Crystal record: Fe2MnNi2 (R-3m)

This crystal was derived from Fe2CoNi2 (R-3m; itself made from Ni by substitution) by replacing Co by Mn.

How was it computed?
PBEsol: plane-wave DFT, gave the structure
MACE-MPA-0: machine-learned potential, relaxed for itself

Computing times, on virtual CPUs of a shared Intel Xeon (Granite Rapids) server
Method | k-points | One run
PBEsol | 18×18×18 | 2.4 min on 8 CPUs
MACE-MPA-0 | n/a | under 1 s on 1 CPU
One run is the wall time to compute the 5-atom cell from scratch, at fixed geometry with those k-points, plus any analysis of its bands, orbitals and charges, which differs between methods.

The formation energy's elemental references include antiferromagnetic fcc Mn. Bulk Fe2MnNi2 was computed with parallel spins. At its relaxed geometry under PBEsol, the lower of two antiparallel starts ends within 15 meV per magnetic atom, so the true order is left open.

What does the calculation predict?
Property | Method and value
Formation energy (eV/atom) | MACE-MPA-0 gives 0.037
Volume per atom (Å³) | MACE-MPA-0 gives 11.28
Bulk modulus (GPa) | MACE-MPA-0 gives 175

What is known of its stability?
At 0 K, MACE-MPA-0 finds no imaginary vibration in a supercell of 80 atoms.

Where are the atoms?
The crystal is trigonal (R-3m). Its primitive cell in POSCAR format:
Fe2MnNi2
1.0
-2.4371 0 0
1.2186 -2.1106 0
1.2186 0.7035 10.0287
Fe Mn Ni
2 1 2
Direct
0.7982 0.3991 0.1973
0.2018 0.6009 0.8027
0 0 0
0.599 0.7995 0.3986
0.401 0.2005 0.6014